Relaxed structures: BiSbAs2

A uniaxial stress strained BiSbAs2 along [1-100]. Positive strain is tensile. Indices refer to the conventional cell of the ordered crystal (R3m). The atoms and the rest of the lattice relaxed, so that the only stress is the imposed one.

BiSbAs2 (R3m), relaxed in optPBE-vdW (VASP):
{"group": "R3m", "cell": {"a": 4.092, "c": 24.836}, "sites": [["As", "3a", 0, 0, 0.2149], ["As", "3a", 0, 0, 0.3957], ["Bi", "3a", 0, 0, 0.0002], ["Sb", "3a", 0, 0, 0.8234]]}

BiSbAs2 (R3m), relaxed in PBEsol+D3 (GPAW):
{"group": "R3m", "cell": {"a": 3.988, "c": 22.846}, "sites": [["As", "3a", 0, 0, 0.601], ["As", "3a", 0, 0, 0.7824], ["Bi", "3a", 0, 0, 0.0035], ["Sb", "3a", 0, 0, 0.1789]]}

BiSbAs2 (R3m), -1% uniaxial strain along [1-100], relaxed in r2SCAN+D3(BJ) (our DFT code):
{"group": "Cm", "cell": {"a": 6.884, "b": 4.029, "c": 8.371, "beta": 105.64}, "sites": [["As", "2a", 0.2154, 0, 0.6433], ["As", "2a", 0.3961, 0, 0.1904], ["Bi", "2a", 0.4993, 0.5, 0.001], ["Sb", "2a", 0.3235, 0.5, 0.4679]]}

BiSbAs2 (R3m), -1% uniaxial strain along [1-100], relaxed in rVV10 (our DFT code):
{"group": "Cm", "cell": {"a": 7.044, "b": 4.122, "c": 8.544, "beta": 105.53}, "sites": [["As", "2a", 0.1051, 0.5, 0.8143], ["As", "2a", 0.2842, 0.5, 0.3522], ["Bi", "2a", 0.001, 0, 0.003], ["Sb", "2a", 0.1755, 0, 0.5278]]}

BiSbAs2 (R3m), -1% uniaxial strain along [1-100], relaxed in optPBE-vdW (VASP):
{"group": "Cm", "cell": {"a": 7.017, "b": 4.106, "c": 8.62, "beta": 105.35}, "sites": [["As", "2a", 0.2153, 0, 0.645], ["As", "2a", 0.395, 0, 0.1867], ["Bi", "2a", 0.4997, 0.5, 0.0003], ["Sb", "2a", 0.3242, 0.5, 0.4705]]}

BiSbAs2 (R3m), -1% uniaxial strain along [1-100], relaxed in HSE06+D3(BJ) (our DFT code):
{"group": "Cm", "cell": {"a": 6.784, "b": 3.967, "c": 7.995, "beta": 106.21}, "sites": [["As", "2a", 0.1025, 0.5, 0.8059], ["As", "2a", 0.2823, 0.5, 0.3496], ["Bi", "2a", 0.0033, 0, 0.007], ["Sb", "2a", 0.1777, 0, 0.535]]}

BiSbAs2 (R3m), -1% uniaxial strain along [1-100], relaxed in LDA (CP2K):
{"group": "Cm", "cell": {"a": 6.841, "b": 4.002, "c": 8.078, "beta": 106.17}, "sites": [["As", "2a", 0.2173, 0, 0.6492], ["As", "2a", 0.3973, 0, 0.1939], ["Bi", "2a", 0.4974, 0.5, 0.9949], ["Sb", "2a", 0.3222, 0.5, 0.4646]]}

BiSbAs2 (R3m), -0.5% uniaxial strain along [1-100], relaxed in r2SCAN+D3(BJ) (our DFT code):
{"group": "Cm", "cell": {"a": 6.919, "b": 4.022, "c": 8.367, "beta": 105.88}, "sites": [["As", "2a", 0.2149, 0, 0.6431], ["As", "2a", 0.3965, 0, 0.1906], ["Bi", "2a", 0.4998, 0.5, 0.0011], ["Sb", "2a", 0.323, 0.5, 0.4678]]}

BiSbAs2 (R3m), -0.5% uniaxial strain along [1-100], relaxed in rVV10 (our DFT code):
{"group": "Cm", "cell": {"a": 7.08, "b": 4.115, "c": 8.543, "beta": 105.85}, "sites": [["As", "2a", 0.2159, 0, 0.6478], ["As", "2a", 0.3952, 0, 0.1858], ["Bi", "2a", 0.499, 0.5, 0.997], ["Sb", "2a", 0.3242, 0.5, 0.472]]}

BiSbAs2 (R3m), -0.5% uniaxial strain along [1-100], relaxed in optPBE-vdW (VASP):
{"group": "Cm", "cell": {"a": 7.053, "b": 4.099, "c": 8.618, "beta": 105.66}, "sites": [["As", "2a", 0.2152, 0, 0.6449], ["As", "2a", 0.3953, 0, 0.1869], ["Bi", "2a", 0.4998, 0.5, 0.0005], ["Sb", "2a", 0.3238, 0.5, 0.4703]]}

BiSbAs2 (R3m), -0.5% uniaxial strain along [1-100], relaxed in HSE06+D3(BJ) (our DFT code):
{"group": "Cm", "cell": {"a": 6.818, "b": 3.962, "c": 7.989, "beta": 106.38}, "sites": [["As", "2a", 0.2173, 0, 0.6503], ["As", "2a", 0.3975, 0, 0.1941], ["Bi", "2a", 0.4971, 0.5, 0.9931], ["Sb", "2a", 0.3222, 0.5, 0.4651]]}

BiSbAs2 (R3m), -0.5% uniaxial strain along [1-100], relaxed in LDA (CP2K):
{"group": "Cm", "cell": {"a": 6.876, "b": 3.996, "c": 8.081, "beta": 106.38}, "sites": [["As", "2a", 0.1024, 0.5, 0.8062], ["As", "2a", 0.2832, 0.5, 0.351], ["Bi", "2a", 0.0022, 0, 0.0049], ["Sb", "2a", 0.1781, 0, 0.5354]]}

BiSbAs2 (R3m), +0.5% uniaxial strain along [1-100], relaxed in r2SCAN+D3(BJ) (our DFT code):
{"group": "Cm", "cell": {"a": 6.988, "b": 4.008, "c": 8.357, "beta": 106.32}, "sites": [["As", "2a", 0.2139, 0, 0.643], ["As", "2a", 0.3973, 0, 0.1908], ["Bi", "2a", 0.0009, 0, 0.0013], ["Sb", "2a", 0.3221, 0.5, 0.4676]]}

BiSbAs2 (R3m), +0.5% uniaxial strain along [1-100], relaxed in rVV10 (our DFT code):
{"group": "Cm", "cell": {"a": 7.151, "b": 4.102, "c": 8.535, "beta": 106.43}, "sites": [["As", "2a", 0.2159, 0, 0.6475], ["As", "2a", 0.3955, 0, 0.1861], ["Bi", "2a", 0.499, 0.5, 0.9972], ["Sb", "2a", 0.3237, 0.5, 0.4718]]}

BiSbAs2 (R3m), +0.5% uniaxial strain along [1-100], relaxed in optPBE-vdW (VASP):
{"group": "Cm", "cell": {"a": 7.124, "b": 4.086, "c": 8.607, "beta": 106.19}, "sites": [["As", "2a", 0.2147, 0, 0.6447], ["As", "2a", 0.396, 0, 0.1872], ["Bi", "2a", 0.0004, 0, 0.0006], ["Sb", "2a", 0.323, 0.5, 0.4701]]}

BiSbAs2 (R3m), +0.5% uniaxial strain along [1-100], relaxed in HSE06+D3(BJ) (our DFT code):
{"group": "Cm", "cell": {"a": 6.886, "b": 3.951, "c": 7.985, "beta": 106.8}, "sites": [["As", "2a", 0.1017, 0.5, 0.8059], ["As", "2a", 0.2838, 0.5, 0.3499], ["Bi", "2a", 0.0017, 0, 0.0066], ["Sb", "2a", 0.1786, 0, 0.5349]]}

BiSbAs2 (R3m), +0.5% uniaxial strain along [1-100], relaxed in LDA (CP2K):
{"group": "Cm", "cell": {"a": 6.945, "b": 3.984, "c": 8.073, "beta": 106.77}, "sites": [["As", "2a", 0.1018, 0.5, 0.8061], ["As", "2a", 0.2841, 0.5, 0.3512], ["Bi", "2a", 0.0011, 0, 0.0047], ["Sb", "2a", 0.1788, 0, 0.5355]]}

BiSbAs2 (R3m), +1% uniaxial strain along [1-100], relaxed in r2SCAN+D3(BJ) (our DFT code):
{"group": "Cm", "cell": {"a": 7.023, "b": 4.002, "c": 8.353, "beta": 106.55}, "sites": [["As", "2a", 0.2136, 0, 0.6429], ["As", "2a", 0.3977, 0, 0.1909], ["Bi", "2a", 0.0013, 0, 0.0014], ["Sb", "2a", 0.3216, 0.5, 0.4675]]}

BiSbAs2 (R3m), +1% uniaxial strain along [1-100], relaxed in rVV10 (our DFT code):
{"group": "Cm", "cell": {"a": 7.187, "b": 4.095, "c": 8.533, "beta": 106.74}, "sites": [["As", "2a", 0.2161, 0, 0.6474], ["As", "2a", 0.3957, 0, 0.1862], ["Bi", "2a", 0.4989, 0.5, 0.9973], ["Sb", "2a", 0.3235, 0.5, 0.4717]]}

BiSbAs2 (R3m), +1% uniaxial strain along [1-100], relaxed in optPBE-vdW (VASP):
{"group": "Cm", "cell": {"a": 7.159, "b": 4.08, "c": 8.603, "beta": 106.49}, "sites": [["As", "2a", 0.2147, 0, 0.6446], ["As", "2a", 0.3963, 0, 0.1873], ["Bi", "2a", 0.0004, 0, 0.0007], ["Sb", "2a", 0.3227, 0.5, 0.47]]}

BiSbAs2 (R3m), +1% uniaxial strain along [1-100], relaxed in PBEsol+D3 (GPAW):
{"group": "Cm", "cell": {"a": 6.976, "b": 3.976, "c": 7.946, "beta": 107.1}, "sites": [["As", "2a", 0.1006, 0.5, 0.8033], ["As", "2a", 0.2839, 0.5, 0.3473], ["Bi", "2a", 0.0019, 0, 0.0102], ["Sb", "2a", 0.1795, 0, 0.5366]]}

BiSbAs2 (R3m), +1% uniaxial strain along [1-100], relaxed in r2SCAN+rVV10 (VASP):
{"group": "Cm", "cell": {"a": 7.04, "b": 4.011, "c": 8.369, "beta": 106.57}, "sites": [["As", "2a", 0.2137, 0, 0.6431], ["As", "2a", 0.3977, 0, 0.1912], ["Bi", "2a", 0.0012, 0, 0.0014], ["Sb", "2a", 0.3216, 0.5, 0.4669]]}

BiSbAs2 (R3m), +1% uniaxial strain along [1-100], relaxed in HSE06+D3(BJ) (our DFT code):
{"group": "Cm", "cell": {"a": 6.921, "b": 3.945, "c": 7.983, "beta": 106.97}, "sites": [["As", "2a", 0.1013, 0.5, 0.8059], ["As", "2a", 0.2845, 0.5, 0.3501], ["Bi", "2a", 0.0009, 0, 0.0065], ["Sb", "2a", 0.179, 0, 0.5349]]}

BiSbAs2 (R3m), +1% uniaxial strain along [1-100], relaxed in LDA (CP2K):
{"group": "Cm", "cell": {"a": 6.98, "b": 3.978, "c": 8.07, "beta": 106.97}, "sites": [["As", "2a", 0.1015, 0.5, 0.806], ["As", "2a", 0.2845, 0.5, 0.3513], ["Bi", "2a", 0.0007, 0, 0.0046], ["Sb", "2a", 0.179, 0, 0.5355]]}

BiSbAs2 (R3m), +1% uniaxial strain along [1-100], other dimensions held, relaxed in r2SCAN+D3(BJ) (our DFT code):
{"group": "Cm", "cell": {"a": 7.023, "b": 4.014, "c": 8.369, "beta": 106.24}, "sites": [["As", "2a", 0.1024, 0.5, 0.8094], ["As", "2a", 0.2874, 0.5, 0.3578], ["Bi", "2a", 0.4977, 0.5, 0.9979], ["Sb", "2a", 0.1783, 0, 0.5323]]}

BiSbAs2 (R3m), +1% uniaxial strain along [1-100], other dimensions held, relaxed in rVV10 (our DFT code):
{"group": "Cm", "cell": {"a": 7.187, "b": 4.108, "c": 8.544, "beta": 106.28}, "sites": [["As", "2a", 0.104, 0.5, 0.8142], ["As", "2a", 0.2858, 0.5, 0.3531], ["Bi", "2a", 0.4991, 0.5, 0.0021], ["Sb", "2a", 0.1768, 0, 0.528]]}

BiSbAs2 (R3m), +1% uniaxial strain along [1-100], other dimensions held, relaxed in optPBE-vdW (VASP):
{"group": "Cm", "cell": {"a": 7.159, "b": 4.092, "c": 8.618, "beta": 106.08}, "sites": [["As", "2a", 0.1035, 0.5, 0.8129], ["As", "2a", 0.287, 0.5, 0.3562], ["Bi", "2a", 0.4978, 0.5, 0.9985], ["Sb", "2a", 0.1776, 0, 0.5298]]}

BiSbAs2 (R3m), +1% uniaxial strain along [1-100], other dimensions held, relaxed in HSE06+D3(BJ) (our DFT code):
{"group": "Cm", "cell": {"a": 6.921, "b": 3.956, "c": 7.998, "beta": 106.76}, "sites": [["As", "2a", 0.1017, 0.5, 0.8061], ["As", "2a", 0.2849, 0.5, 0.3508], ["Bi", "2a", 0.0005, 0, 0.0057], ["Sb", "2a", 0.1787, 0, 0.5348]]}

BiSbAs2 (R3m), +1% uniaxial strain along [1-100], other dimensions held, relaxed in LDA (CP2K):
{"group": "Cm", "cell": {"a": 6.98, "b": 3.99, "c": 8.083, "beta": 106.73}, "sites": [["As", "2a", 0.1015, 0.5, 0.8064], ["As", "2a", 0.2854, 0.5, 0.3518], ["Bi", "2a", 0.4998, 0.5, 0.004], ["Sb", "2a", 0.1791, 0, 0.5352]]}
